Relaxed structures: Ga3As2Sb

In Ga3As2Sb, one Ga atom in 12 (site 1 of 3) was replaced by Si, In or Er. All runs used one cell of 24 atoms, in which the atoms and the lattice relaxed.

Ga3As2Sb (P21), relaxed in PBEsol (our DFT code):
{"group": "P2_1", "cell": {"a": 4.094, "b": 6.759, "c": 10.842, "beta": 100.86}, "sites": [["As", "2a", 0.1159, 0.6272, 0.2318], ["As", "2a", 0.2255, 0.1238, 0.4504], ["Ga", "2a", 0.1187, 0.9906, 0.2364], ["Ga", "2a", 0.223, 0.494, 0.4462], ["Ga", "2a", 0.4381, 0.0149, 0.8763], ["Sb", "2a", 0.4429, 0.6275, 0.8869]]}

Ga3As2Sb (P21), relaxed in SG4 (VASP):
{"group": "P2_1", "cell": {"a": 4.092, "b": 6.733, "c": 10.812, "beta": 100.88}, "sites": [["As", "2a", 0.1161, 0.6269, 0.2322], ["As", "2a", 0.2256, 0.1237, 0.4503], ["Ga", "2a", 0.1186, 0.9909, 0.2359], ["Ga", "2a", 0.2231, 0.4941, 0.4468], ["Ga", "2a", 0.4377, 0.0153, 0.8756], ["Sb", "2a", 0.4429, 0.6272, 0.8873]]}

Ga3As2Sb (P21), relaxed in r2SCAN (our DFT code):
{"group": "P2_1", "cell": {"a": 4.106, "b": 6.766, "c": 10.853, "beta": 100.89}, "sites": [["As", "2a", 0.1159, 0.6272, 0.2318], ["As", "2a", 0.2252, 0.1236, 0.45], ["Ga", "2a", 0.1181, 0.9909, 0.2357], ["Ga", "2a", 0.2231, 0.4946, 0.4464], ["Ga", "2a", 0.438, 0.0145, 0.876], ["Sb", "2a", 0.4431, 0.6272, 0.8869]]}

Ga3As2Sb (P21), relaxed in HSE06 (our DFT code):
{"group": "P2_1", "cell": {"a": 4.114, "b": 6.761, "c": 10.873, "beta": 100.89}, "sites": [["As", "2a", 0.1154, 0.6267, 0.2311], ["As", "2a", 0.2251, 0.1234, 0.45], ["Ga", "2a", 0.1175, 0.9915, 0.2349], ["Ga", "2a", 0.2231, 0.4951, 0.4463], ["Ga", "2a", 0.4383, 0.0145, 0.8763], ["Sb", "2a", 0.4433, 0.6267, 0.8867]]}

Ga3As2Sb (P21), relaxed in HSEsol+SOC (our DFT code):
{"group": "P2_1", "cell": {"a": 4.071, "b": 6.712, "c": 10.788, "beta": 100.86}, "sites": [["As", "2a", 0.1157, 0.6268, 0.2314], ["As", "2a", 0.2251, 0.1236, 0.4502], ["Ga", "2a", 0.1178, 0.9909, 0.2358], ["Ga", "2a", 0.2231, 0.4944, 0.4462], ["Ga", "2a", 0.4383, 0.0149, 0.8765], ["Sb", "2a", 0.4435, 0.6274, 0.8868]]}

Si substituting for Ga (site 1 of 3) in Ga3As2Sb (P21), 1 in 12, relaxed in PBEsol (our DFT code):
24
Lattice="-4.1624 -0.0124 6.6914 -4.1628 0.0131 -6.6915 -2.0803 -10.5719 0.0201" pbc="T T T"
As -6.244 -8.121 -4.211
As -4.143 -4.802 -4.152
Ga -4.192 -9.211 -3.403
Ga -6.247 -5.852 -3.306
Ga -4.137 -2.479 -3.291
As -2.078 -5.799 -0.878
Sb -8.295 -9.366 -0.805
Sb -4.188 -9.37 -0.789
As -6.245 -5.813 -0.825
As -4.159 -2.434 -0.838
Ga -6.239 -1.32 -0.11
Ga -2.086 -1.327 -0.089
Ga -2.076 -8.102 0.024
Ga -8.3 -4.722 0.007
Ga -4.186 -4.724 -0.003
Ga -6.244 -8.059 0.117
As -4.185 -4.821 2.531
Sb -6.23 -1.184 2.505
Sb -2.094 -1.242 2.525
As -6.242 -8.083 2.586
Ga -4.132 -9.255 3.27
Si -6.243 -5.816 3.36
Ga -4.189 -2.514 3.415
As -4.166 -2.442 5.865

Si substituting for Ga (site 1 of 3) in Ga3As2Sb (P21), 1 in 12, relaxed in SG4 (VASP):
24
Lattice="-4.1595 -0.0113 6.672 -4.1603 0.0126 -6.6724 -2.0782 -10.549 0.0189" pbc="T T T"
As -6.241 -8.101 -4.206
As -4.139 -4.798 -4.14
Ga -4.192 -9.184 -3.397
Ga -6.243 -5.838 -3.295
Ga -4.131 -2.478 -3.283
As -2.076 -5.779 -0.879
Sb -4.188 -9.35 -0.786
Sb -8.286 -9.345 -0.805
As -6.24 -5.799 -0.822
As -4.155 -2.43 -0.834
Ga -6.234 -1.321 -0.115
Ga -2.084 -1.329 -0.089
Ga -2.074 -8.081 0.013
Ga -8.294 -4.714 0.009
Ga -4.183 -4.717 -0.003
Ga -6.24 -8.039 0.124
As -4.182 -4.815 2.523
Sb -6.225 -1.178 2.497
Sb -2.093 -1.241 2.522
As -6.237 -8.064 2.586
Ga -4.127 -9.231 3.253
Si -6.238 -5.799 3.348
Ga -4.189 -2.512 3.407
As -4.163 -2.437 5.851

Si substituting for Ga (site 1 of 3) in Ga3As2Sb (P21), 1 in 12, relaxed in r2SCAN (our DFT code):
24
Lattice="-4.1706 -0.013 6.7156 -4.171 0.0143 -6.7157 -2.0837 -10.5994 0.0216" pbc="T T T"
As -6.255 -8.143 -4.216
As -4.151 -4.812 -4.167
Ga -4.195 -9.239 -3.413
Ga -6.258 -5.864 -3.32
Ga -4.149 -2.487 -3.3
As -2.083 -5.819 -0.881
Sb -8.316 -9.388 -0.807
Sb -4.192 -9.392 -0.794
As -6.257 -5.829 -0.829
As -4.168 -2.442 -0.842
Ga -6.251 -1.322 -0.106
Ga -2.09 -1.33 -0.09
Ga -2.08 -8.123 0.039
Ga -8.317 -4.732 0.006
Ga -4.194 -4.735 -0.002
Ga -6.257 -8.08 0.112
As -4.192 -4.833 2.543
Sb -6.243 -1.194 2.515
Sb -2.097 -1.244 2.53
As -6.254 -8.098 2.588
Ga -4.143 -9.279 3.287
Si -6.255 -5.83 3.372
Ga -4.193 -2.52 3.428
As -4.173 -2.45 5.883

Si substituting for Ga (site 1 of 3) in Ga3As2Sb (P21), 1 in 12, relaxed in HSE06 (our DFT code):
24
Lattice="-4.1675 -0.0067 6.7495 -4.159 0.0081 -6.7441 -2.0799 -10.6105 0.0132" pbc="T T T"
As -6.243 -8.165 -4.234
As -4.14 -4.819 -4.196
Ga -4.18 -9.263 -3.429
Ga -6.241 -5.878 -3.337
Ga -4.142 -2.494 -3.308
As -2.08 -5.825 -0.893
Sb -8.308 -9.39 -0.821
Sb -4.179 -9.397 -0.811
As -6.244 -5.827 -0.836
As -4.164 -2.436 -0.846
Ga -6.24 -1.314 -0.092
Ga -2.086 -1.325 -0.086
Ga -2.077 -8.124 0.043
Ga -8.307 -4.741 0.008
Ga -4.176 -4.741 0
Ga -6.245 -8.086 0.099
As -4.185 -4.838 2.547
Sb -6.233 -1.197 2.533
Sb -2.097 -1.243 2.537
As -6.246 -8.108 2.582
Ga -4.146 -9.293 3.304
Si -6.243 -5.841 3.384
Ga -4.184 -2.526 3.452
As -4.167 -2.441 5.911

In substituting for Ga (site 1 of 3) in Ga3As2Sb (P21), 1 in 12, relaxed in PBEsol (our DFT code):
24
Lattice="-4.1196 0 6.8025 -4.1204 -0.0021 -6.803 -2.0627 -10.709 -0.0018" pbc="T T T"
As -4.206 -4.765 -4.273
As -6.179 -8.236 -4.228
Ga -4.124 -9.431 -3.51
Ga -6.181 -5.923 -3.357
Ga -4.14 -2.517 -3.332
Sb -8.262 -9.5 -0.88
Sb -4.1 -9.498 -0.883
As -4.121 -2.472 -0.871
As -6.179 -5.883 -0.832
As -2.061 -5.9 -0.719
Ga -6.183 -1.323 -0.107
Ga -2.059 -1.317 -0.108
Ga -6.181 -8.202 0.009
Ga -8.242 -4.76 0.04
Ga -4.119 -4.758 0.046
Ga -2.061 -8.198 0.118
As -6.188 -8.351 2.46
As -4.038 -4.754 2.535
Sb -6.193 -1.242 2.524
Sb -2.048 -1.193 2.521
Ga -4.122 -9.401 3.296
In -6.182 -5.944 3.455
Ga -4.101 -2.491 3.463
As -4.121 -2.472 5.926

In substituting for Ga (site 1 of 3) in Ga3As2Sb (P21), 1 in 12, relaxed in SG4 (VASP):
24
Lattice="-4.1155 0.0001 6.7885 -4.1164 -0.0022 -6.7891 -2.0607 -10.6933 -0.002" pbc="T T T"
As -4.203 -4.759 -4.265
As -6.174 -8.223 -4.214
Ga -4.121 -9.416 -3.506
Ga -6.175 -5.913 -3.349
Ga -4.137 -2.515 -3.324
Sb -8.255 -9.487 -0.878
Sb -4.094 -9.485 -0.881
As -4.117 -2.47 -0.867
As -6.172 -5.872 -0.831
As -2.058 -5.891 -0.715
Ga -6.178 -1.323 -0.11
Ga -2.057 -1.318 -0.111
Ga -6.174 -8.188 0.005
Ga -8.232 -4.754 0.039
Ga -4.115 -4.752 0.046
Ga -2.059 -8.185 0.122
As -6.183 -8.339 2.451
As -4.032 -4.747 2.529
Sb -6.188 -1.241 2.519
Sb -2.045 -1.189 2.516
Ga -4.12 -9.383 3.286
In -6.175 -5.935 3.449
Ga -4.097 -2.488 3.456
As -4.117 -2.47 5.915

In substituting for Ga (site 1 of 3) in Ga3As2Sb (P21), 1 in 12, relaxed in r2SCAN (our DFT code):
24
Lattice="-4.1323 0.0013 6.8125 -4.1327 -0.0023 -6.8128 -2.0675 -10.7182 -0.0028" pbc="T T T"
As -4.219 -4.766 -4.277
As -6.198 -8.244 -4.238
Ga -4.137 -9.436 -3.516
Ga -6.199 -5.926 -3.368
Ga -4.153 -2.512 -3.34
Sb -8.284 -9.506 -0.881
Sb -4.114 -9.505 -0.885
As -4.132 -2.474 -0.873
As -6.198 -5.89 -0.832
As -2.067 -5.906 -0.72
Ga -6.201 -1.327 -0.103
Ga -2.064 -1.321 -0.105
Ga -6.199 -8.215 0.01
Ga -8.268 -4.764 0.04
Ga -4.129 -4.763 0.045
Ga -2.067 -8.211 0.112
As -6.205 -8.359 2.465
As -4.048 -4.755 2.54
Sb -6.211 -1.243 2.531
Sb -2.055 -1.196 2.527
Ga -4.133 -9.407 3.3
In -6.2 -5.945 3.456
Ga -4.114 -2.487 3.466
As -4.133 -2.473 5.934

In substituting for Ga (site 1 of 3) in Ga3As2Sb (P21), 1 in 12, relaxed in HSE06 (our DFT code):
24
Lattice="-4.1406 0.0013 6.8022 -4.141 -0.0019 -6.8024 -2.0712 -10.7283 -0.0025" pbc="T T T"
As -4.224 -4.774 -4.266
As -6.211 -8.257 -4.229
Ga -4.145 -9.444 -3.511
Ga -6.211 -5.93 -3.369
Ga -4.16 -2.505 -3.342
Sb -8.3 -9.513 -0.876
Sb -4.123 -9.511 -0.879
As -4.139 -2.469 -0.868
As -6.21 -5.895 -0.829
As -2.071 -5.911 -0.724
Ga -6.212 -1.325 -0.1
Ga -2.067 -1.32 -0.102
Ga -6.212 -8.233 0.007
Ga -8.285 -4.77 0.037
Ga -4.136 -4.768 0.042
Ga -2.071 -8.227 0.105
As -6.217 -8.369 2.469
As -4.059 -4.762 2.541
Sb -6.223 -1.244 2.533
Sb -2.058 -1.201 2.529
Ga -4.142 -9.418 3.294
In -6.213 -5.949 3.443
Ga -4.122 -2.48 3.454
As -4.139 -2.469 5.929

In substituting for Ga (site 1 of 3) in Ga3As2Sb (P21), 1 in 12, relaxed in HSEsol+SOC (our DFT code):
24
Lattice="-4.0969 0.0007 6.7529 -4.0964 -0.0016 -6.7526 -2.0496 -10.6444 -0.0018" pbc="T T T"
As -6.144 -8.191 -4.197
As -4.179 -4.738 -4.238
Ga -4.101 -9.374 -3.486
Ga -6.145 -5.888 -3.336
Ga -4.115 -2.495 -3.311
Sb -8.214 -9.439 -0.872
Sb -4.08 -9.437 -0.875
As -4.096 -2.452 -0.862
As -6.144 -5.847 -0.824
As -2.049 -5.863 -0.718
Ga -6.146 -1.312 -0.103
Ga -2.045 -1.307 -0.106
Ga -6.146 -8.158 0.01
Ga -8.195 -4.73 0.039
Ga -4.094 -4.729 0.045
Ga -2.05 -8.154 0.111
As -6.151 -8.302 2.449
As -4.016 -4.727 2.52
Sb -6.158 -1.235 2.51
Sb -2.036 -1.19 2.505
Ga -4.097 -9.346 3.271
In -6.146 -5.907 3.426
Ga -4.078 -2.47 3.434
As -4.096 -2.452 5.885
